Relaxed structures: Ag3Cu3Sn2

Biaxial strain was applied to Ag3Cu3Sn2 in the (001) plane. Positive strain is tensile. Indices refer to the conventional cell of the ordered crystal (Pmm2). The atoms and the rest of the lattice relaxed, so that the only stress is the imposed one.

Ag3Cu3Sn2 (Pmm2), relaxed in LDA (SIESTA):
{"group": "Pmm2", "cell": {"a": 4.419, "b": 5.721, "c": 4.93}, "sites": [["Ag", "1c", 0.5, 0, 0.691], ["Ag", "2h", 0.5, 0.2567, 0.1601], ["Cu", "1b", 0, 0.5, 0.3132], ["Cu", "2g", 0, 0.2674, 0.8405], ["Sn", "1a", 0, 0, 0.3355], ["Sn", "1d", 0.5, 0.5, 0.6591]]}

Ag3Cu3Sn2 (Pmm2), -2% biaxial strain in the (001) plane, relaxed in r2SCAN (VASP):
{"group": "Pmm2", "cell": {"a": 4.422, "b": 5.771, "c": 5.14}, "sites": [["Ag", "1c", 0.5, 0, 0.6902], ["Ag", "2h", 0.5, 0.2575, 0.1559], ["Cu", "1b", 0, 0.5, 0.3283], ["Cu", "2g", 0, 0.2698, 0.8393], ["Sn", "1a", 0, 0, 0.3343], ["Sn", "1d", 0.5, 0.5, 0.6568]]}

Ag3Cu3Sn2 (Pmm2), -2% biaxial strain in the (001) plane, relaxed in PBEsol (VASP):
{"group": "Pmm2", "cell": {"a": 4.387, "b": 5.679, "c": 5.118}, "sites": [["Ag", "1c", 0.5, 0, 0.6909], ["Ag", "2h", 0.5, 0.2561, 0.1559], ["Cu", "1b", 0, 0.5, 0.3205], ["Cu", "2g", 0, 0.2661, 0.8403], ["Sn", "1a", 0, 0, 0.3411], ["Sn", "1d", 0.5, 0.5, 0.655]]}

Ag3Cu3Sn2 (Pmm2), -2% biaxial strain in the (001) plane, relaxed in LDA (SIESTA):
{"group": "Pmm2", "cell": {"a": 4.33, "b": 5.606, "c": 5.077}, "sites": [["Ag", "1c", 0.5, 0, 0.6961], ["Ag", "2h", 0.5, 0.2559, 0.1558], ["Cu", "1b", 0, 0.5, 0.3057], ["Cu", "2g", 0, 0.2658, 0.8437], ["Sn", "1a", 0, 0, 0.3472], ["Sn", "1d", 0.5, 0.5, 0.652]]}

Ag3Cu3Sn2 (Pmm2), -1% biaxial strain in the (001) plane, relaxed in r2SCAN (VASP):
{"group": "Pmm2", "cell": {"a": 4.467, "b": 5.83, "c": 5.069}, "sites": [["Ag", "1c", 0.5, 0, 0.6883], ["Ag", "2h", 0.5, 0.258, 0.1579], ["Cu", "1b", 0, 0.5, 0.3309], ["Cu", "2g", 0, 0.2714, 0.8387], ["Sn", "1a", 0, 0, 0.3286], ["Sn", "1d", 0.5, 0.5, 0.659]]}

Ag3Cu3Sn2 (Pmm2), -1% biaxial strain in the (001) plane, relaxed in LDA (SIESTA):
{"group": "Pmm2", "cell": {"a": 4.374, "b": 5.663, "c": 5.001}, "sites": [["Ag", "1c", 0.5, 0, 0.6932], ["Ag", "2h", 0.5, 0.2564, 0.158], ["Cu", "1b", 0, 0.5, 0.3094], ["Cu", "2g", 0, 0.267, 0.8424], ["Sn", "1a", 0, 0, 0.3411], ["Sn", "1d", 0.5, 0.5, 0.6556]]}

Ag3Cu3Sn2 (Pmm2), +1% biaxial strain in the (001) plane, relaxed in r2SCAN (VASP):
{"group": "Pmm2", "cell": {"a": 4.557, "b": 5.948, "c": 4.935}, "sites": [["Ag", "1c", 0.5, 0, 0.6836], ["Ag", "2h", 0.5, 0.2582, 0.1617], ["Cu", "1b", 0, 0.5, 0.3376], ["Cu", "2g", 0, 0.2756, 0.838], ["Sn", "1a", 0, 0, 0.3154], ["Sn", "1d", 0.5, 0.5, 0.6641]]}

Ag3Cu3Sn2 (Pmm2), +1% biaxial strain in the (001) plane, relaxed in LDA (SIESTA):
{"group": "Pmm2", "cell": {"a": 4.462, "b": 5.778, "c": 4.865}, "sites": [["Ag", "1c", 0.5, 0, 0.6892], ["Ag", "2h", 0.5, 0.2568, 0.1624], ["Cu", "1b", 0, 0.5, 0.316], ["Cu", "2g", 0, 0.2697, 0.8389], ["Sn", "1a", 0, 0, 0.3296], ["Sn", "1d", 0.5, 0.5, 0.6626]]}

Ag3Cu3Sn2 (Pmm2), +2% biaxial strain in the (001) plane, relaxed in r2SCAN (VASP):
{"group": "Pmm2", "cell": {"a": 4.602, "b": 6.006, "c": 4.883}, "sites": [["Ag", "1c", 0.5, 0, 0.6814], ["Ag", "2h", 0.5, 0.2577, 0.1628], ["Cu", "1b", 0, 0.5, 0.3393], ["Cu", "2g", 0, 0.2799, 0.839], ["Sn", "1a", 0, 0, 0.3099], ["Sn", "1d", 0.5, 0.5, 0.6657]]}

Ag3Cu3Sn2 (Pmm2), +2% biaxial strain in the (001) plane, relaxed in LDA (SIESTA):
{"group": "Pmm2", "cell": {"a": 4.507, "b": 5.835, "c": 4.805}, "sites": [["Ag", "1c", 0.5, 0, 0.6878], ["Ag", "2h", 0.5, 0.2567, 0.1641], ["Cu", "1b", 0, 0.5, 0.3176], ["Cu", "2g", 0, 0.2725, 0.8381], ["Sn", "1a", 0, 0, 0.3252], ["Sn", "1d", 0.5, 0.5, 0.665]]}

Ag3Cu3Sn2 (Pmm2), +2% biaxial strain in the (001) plane, other dimensions held, relaxed in r2SCAN (VASP):
{"group": "Pmm2", "cell": {"a": 4.602, "b": 6.006, "c": 4.997}, "sites": [["Ag", "1c", 0.5, 0, 0.6831], ["Ag", "2h", 0.5, 0.2584, 0.1603], ["Cu", "1b", 0, 0.5, 0.3389], ["Cu", "2g", 0, 0.2812, 0.8417], ["Sn", "1a", 0, 0, 0.3115], ["Sn", "1d", 0.5, 0.5, 0.6625]]}

Ag3Cu3Sn2 (Pmm2), +2% biaxial strain in the (001) plane, other dimensions held, relaxed in LDA (SIESTA):
{"group": "Pmm2", "cell": {"a": 4.507, "b": 5.835, "c": 4.932}, "sites": [["Ag", "1c", 0.5, 0, 0.6904], ["Ag", "2h", 0.5, 0.2569, 0.1611], ["Cu", "1b", 0, 0.5, 0.3116], ["Cu", "2g", 0, 0.2726, 0.8419], ["Sn", "1a", 0, 0, 0.3311], ["Sn", "1d", 0.5, 0.5, 0.6607]]}
